Relaxed structures: ThSnI6

In ThSnI6, one Th atom in 4 was replaced by Sc, Y or Zr. All runs used one cell of 32 atoms, in which the atoms and the lattice relaxed.

ThSnI6 (P-31c), relaxed in r2SCAN:
{"group": "P-31c", "cell": {"a": 7.688, "c": 14.16}, "sites": [["I", "12i", 0.0013, 0.3439, 0.374], ["Sn", "2b", 0, 0, 0], ["Th", "2d", "1/3", "2/3", 0.75]]}

ThSnI6 (P-31c), relaxed in PBEsol:
{"group": "P-31c", "cell": {"a": 7.547, "c": 13.868}, "sites": [["I", "12i", 0.0071, 0.3498, 0.8745], ["Sn", "2b", 0, 0, 0], ["Th", "2c", "1/3", "2/3", 0.25]]}

Sc substituting for Th in ThSnI6 (P-31c), 1 in 4, relaxed in r2SCAN:
{"group": "P312", "cell": {"a": 7.582, "c": 27.999}, "sites": [["I", "6l", 0.326, 0.0132, 0.0571], ["I", "6l", 0.3284, 0.0099, 0.3085], ["I", "6l", 0.3302, 0.0005, 0.8174], ["I", "6l", 0.338, 0.0123, 0.5632], ["Sc", "1a", 0, 0, 0], ["Sn", "2h", "1/3", "2/3", 0.1116], ["Sn", "2h", "1/3", "2/3", 0.3716], ["Th", "1b", 0, 0, 0.5], ["Th", "2i", "2/3", "1/3", 0.2442]]}

Sc substituting for Th in ThSnI6 (P-31c), 1 in 4, relaxed in PBEsol:
{"group": "P312", "cell": {"a": 7.443, "c": 27.424}, "sites": [["I", "6l", 0.0007, 0.3244, 0.8175], ["I", "6l", 0.3232, 0.0107, 0.309], ["I", "6l", 0.3322, 0.0201, 0.0569], ["I", "6l", 0.3438, 0.0179, 0.5635], ["Sc", "1a", 0, 0, 0], ["Sn", "2h", "1/3", "2/3", 0.1118], ["Sn", "2h", "1/3", "2/3", 0.3714], ["Th", "1b", 0, 0, 0.5], ["Th", "2i", "2/3", "1/3", 0.244]]}

Y substituting for Th in ThSnI6 (P-31c), 1 in 4, relaxed in r2SCAN:
{"group": "P312", "cell": {"a": 7.619, "c": 28.125}, "sites": [["I", "6l", 0.3294, 0.01, 0.31], ["I", "6l", 0.3299, 0.0021, 0.8147], ["I", "6l", 0.3369, 0.0115, 0.5627], ["I", "6l", 0.3376, 0.0114, 0.0599], ["Sn", "2h", "1/3", "2/3", 0.1157], ["Sn", "2h", "1/3", "2/3", 0.3727], ["Th", "1b", 0, 0, 0.5], ["Th", "2i", "2/3", "1/3", 0.2464], ["Y", "1a", 0, 0, 0]]}

Y substituting for Th in ThSnI6 (P-31c), 1 in 4, relaxed in PBEsol:
{"group": "P312", "cell": {"a": 7.477, "c": 27.541}, "sites": [["I", "6l", 0.3233, 0.0005, 0.8148], ["I", "6l", 0.324, 0.0109, 0.3104], ["I", "6l", 0.3428, 0.0171, 0.563], ["I", "6l", 0.3443, 0.0191, 0.0598], ["Sn", "2h", "1/3", "2/3", 0.1159], ["Sn", "2h", "1/3", "2/3", 0.3726], ["Th", "1b", 0, 0, 0.5], ["Th", "2i", "2/3", "1/3", 0.2461], ["Y", "1a", 0, 0, 0]]}

Zr substituting for Th in ThSnI6 (P-31c), 1 in 4, relaxed in r2SCAN:
{"group": "P312", "cell": {"a": 7.635, "c": 28.075}, "sites": [["I", "6l", 0.3187, 0.0149, 0.0578], ["I", "6l", 0.3299, 0.0093, 0.3092], ["I", "6l", 0.3325, 0.0059, 0.8165], ["I", "6l", 0.3364, 0.0117, 0.5628], ["Sn", "2h", "1/3", "2/3", 0.1178], ["Sn", "2h", "1/3", "2/3", 0.373], ["Th", "1b", 0, 0, 0.5], ["Th", "2i", "2/3", "1/3", 0.2463], ["Zr", "1a", 0, 0, 0]]}

Zr substituting for Th in ThSnI6 (P-31c), 1 in 4, relaxed in PBEsol:
{"group": "P312", "cell": {"a": 7.491, "c": 27.5}, "sites": [["I", "6l", 0.3239, 0.0093, 0.3093], ["I", "6l", 0.3246, 0.0211, 0.0582], ["I", "6l", 0.3265, 0.0061, 0.817], ["I", "6l", 0.3423, 0.0177, 0.5632], ["Sn", "2h", "1/3", "2/3", 0.1175], ["Sn", "2h", "1/3", "2/3", 0.3729], ["Th", "1b", 0, 0, 0.5], ["Th", "2i", "2/3", "1/3", 0.2461], ["Zr", "1a", 0, 0, 0]]}
